Relaxed structures: In4AlP2As3

One point defect at a time was put into In4AlP2As3: Al-on-As antisite (next to 2 Al and 2 In); In vacancy (site 2 of 4); P-on-In antisite (site 3 of 4). The perfect cell has 30 atoms. Its lattice was held, and the atoms relaxed.

A neutral Al-on-As antisite (next to 2 Al and 2 In) in In4AlP2As3 (P1), 30-atom cell, relaxed in r2SCAN:
30
Lattice="-1.6122 -4.1993 5.7104 1.6122 -8.3986 -5.7104 10.9011 2.0997 0.0053" pbc="T T T"
As 9.593 -4.133 -3.291
Al 9.575 -8.39 -3.196
In 5.384 -6.291 -3.191
As 2.889 -6.294 -2.338
Al 9.207 -6.154 -1.961
Al 9.195 -2.095 -1.948
P 6.971 -6.277 -1.174
P 6.959 -2.105 -1.163
In 2.428 -8.394 -0.85
In 2.411 -4.206 -0.83
As 10.8 -6.277 -0.09
As 10.783 -2.102 -0.069
In 6.508 -8.395 0.218
In 6.465 -4.193 0.24
In 6.488 -0.017 0.301
P 4.099 -8.397 1.084
P 4.066 -4.2 1.117
P 4.056 -0.007 1.112
In 10.421 -8.392 1.423
In 10.431 -4.192 1.47
In 10.406 -0.007 1.513
As 7.973 -4.265 2.416
In 3.766 -6.311 2.529
In 3.79 -2.098 2.547
As 1.283 -6.3 3.411
As 1.311 -2.111 3.405
Al 7.589 -2.225 3.742
P 5.371 -2.126 4.561
In 0.793 -4.197 4.887
As 9.161 -2.126 5.632

A neutral Al-on-As antisite (next to 2 Al and 2 In) in In4AlP2As3 (P1), 30-atom cell, relaxed in PBEsol:
30
Lattice="-1.6055 -4.1872 5.687 1.6055 -8.3744 -5.687 10.8599 2.0936 0.0064" pbc="T T T"
As 9.556 -4.117 -3.286
Al 9.531 -8.361 -3.173
In 5.369 -6.271 -3.181
As 2.882 -6.275 -2.329
Al 9.168 -6.133 -1.957
Al 9.156 -2.089 -1.938
P 6.938 -6.257 -1.167
P 6.924 -2.097 -1.153
In 2.422 -8.372 -0.849
In 2.404 -4.194 -0.823
As 10.762 -6.258 -0.09
As 10.745 -2.095 -0.061
In 6.481 -8.37 0.21
In 6.432 -4.181 0.235
In 6.467 -0.018 0.3
P 4.085 -8.373 1.078
P 4.048 -4.187 1.118
P 4.048 -0.008 1.11
In 10.385 -8.367 1.417
In 10.396 -4.183 1.469
In 10.357 -0.009 1.51
As 7.942 -4.256 2.397
In 3.756 -6.294 2.517
In 3.782 -2.091 2.54
As 1.283 -6.281 3.402
As 1.307 -2.108 3.387
Al 7.561 -2.22 3.721
P 5.349 -2.122 4.55
In 0.793 -4.183 4.874
As 9.128 -2.124 5.613

A neutral In vacancy (site 2 of 4) in In4AlP2As3 (P1), 30-atom cell, spin-polarized, relaxed in r2SCAN:
29
Lattice="-1.6122 -4.1993 5.7104 1.6122 -8.3986 -5.7104 10.9011 2.0997 0.0053" pbc="T T T"
In 12.008 -4.207 -4.252
As 9.547 -4.185 -3.287
As 9.561 -8.405 -3.204
In 5.414 -6.356 -3.239
As 2.903 -6.302 -2.339
Al 9.156 -6.262 -1.969
Al 9.128 -2.085 -1.959
P 6.934 -6.291 -1.159
P 6.945 -2.002 -1.091
In 2.421 -8.406 -0.835
In 2.434 -4.188 -0.821
As 10.778 -6.301 -0.09
As 10.78 -2.11 -0.111
In 6.484 -8.46 0.184
In 6.468 -4.132 0.204
P 4.081 -8.395 1.109
P 4.075 -4.19 1.125
P 4.338 -0.016 1.07
In 10.371 -0.004 1.424
In 10.39 -4.181 1.472
As 7.938 -4.206 2.43
In 3.816 -6.286 2.591
In 3.845 -2.047 2.562
As 1.283 -6.284 3.387
As 1.278 -2.114 3.365
Al 7.488 -2.139 3.768
P 5.306 -2.241 4.646
In 0.923 -4.196 4.981
As 9.202 -2.089 5.596

A neutral In vacancy (site 2 of 4) in In4AlP2As3 (P1), 30-atom cell, spin-polarized, relaxed in PBEsol (doubtful):
29
Lattice="-1.6055 -4.1872 5.687 1.6055 -8.3744 -5.687 10.8599 2.0936 0.0064" pbc="T T T"
In 11.963 -4.207 -4.236
As 9.25 -8.375 -3.475
As 9.513 -4.183 -3.26
In 5.405 -6.346 -3.203
As 2.896 -6.282 -2.318
Al 9.116 -6.32 -2.02
Al 9.075 -2.089 -1.936
P 6.918 -6.269 -1.132
P 6.914 -1.921 -1.017
In 2.419 -8.394 -0.818
In 2.434 -4.176 -0.79
As 10.735 -6.295 -0.108
As 10.743 -2.093 -0.088
In 6.472 -8.439 0.184
In 6.47 -4.101 0.2
P 4.082 -8.377 1.12
P 4.088 -4.178 1.145
P 4.442 -0.018 1.102
In 10.208 0.013 1.429
In 10.348 -4.187 1.464
As 7.912 -4.183 2.443
In 3.84 -6.279 2.604
In 3.852 -2.044 2.585
As 1.25 -2.103 3.321
As 1.302 -6.27 3.379
Al 7.466 -2.052 3.712
P 5.307 -2.28 4.688
In 0.987 -4.174 4.971
As 9.191 -2.088 5.564

A neutral P-on-In antisite (site 3 of 4) in In4AlP2As3 (P1), 30-atom cell, relaxed in r2SCAN:
30
Lattice="-1.6122 -4.1993 5.7104 1.6122 -8.3986 -5.7104 10.9011 2.0997 0.0053" pbc="T T T"
P 5.599 -8.229 -4.57
As 9.562 -8.393 -3.269
P 5.357 -6.288 -3.247
As 9.581 -4.226 -3.202
As 3.03 -6.289 -2.451
Al 9.2 -6.322 -1.894
Al 9.201 -2.101 -1.944
P 6.958 -2.097 -1.122
P 7.02 -6.345 -1.043
In 2.474 -8.382 -0.889
In 2.492 -4.219 -0.853
As 10.853 -6.275 -0.089
As 10.834 -2.131 -0.101
In 6.501 -8.431 0.311
In 6.528 -4.236 0.269
In 6.443 0.043 0.258
P 4.025 -8.544 1.142
P 4.108 -4.212 1.127
In 10.399 -8.371 1.43
In 10.387 -0.017 1.402
In 10.415 -4.203 1.46
As 7.981 -4.197 2.48
In 3.739 -2.055 2.523
In 3.761 -6.348 2.558
As 1.248 -2.096 3.344
As 1.277 -6.283 3.411
Al 7.578 -2.095 3.733
P 5.341 -2.086 4.533
In 0.757 -4.165 4.864
As 9.137 -2.084 5.626

A neutral P-on-In antisite (site 3 of 4) in In4AlP2As3 (P1), 30-atom cell, relaxed in PBEsol:
30
Lattice="-1.6055 -4.1872 5.687 1.6055 -8.3744 -5.687 10.8599 2.0936 0.0064" pbc="T T T"
P 5.677 -8.269 -4.49
In 12.006 -4.185 -4.234
As 9.545 -4.173 -3.274
As 9.551 -8.379 -3.248
P 5.357 -6.286 -3.161
As 2.967 -6.295 -2.312
Al 9.14 -6.274 -1.989
Al 9.169 -2.09 -1.961
P 6.863 -6.283 -1.264
P 6.94 -2.083 -1.146
In 2.416 -8.385 -0.791
In 2.43 -4.196 -0.829
As 10.724 -6.269 -0.085
As 10.759 -2.104 -0.083
In 6.442 -8.372 0.22
In 6.444 -4.199 0.204
In 6.46 0.013 0.262
P 4.067 -4.196 1.114
P 4.063 -8.473 1.19
In 10.385 -0.011 1.444
In 10.375 -4.183 1.46
As 7.922 -4.195 2.41
In 3.751 -6.304 2.537
In 3.761 -2.079 2.527
As 1.275 -6.263 3.407
As 1.281 -2.088 3.386
Al 7.572 -2.104 3.724
P 5.344 -2.095 4.532
In 0.829 -4.162 4.905
As 9.153 -2.098 5.615
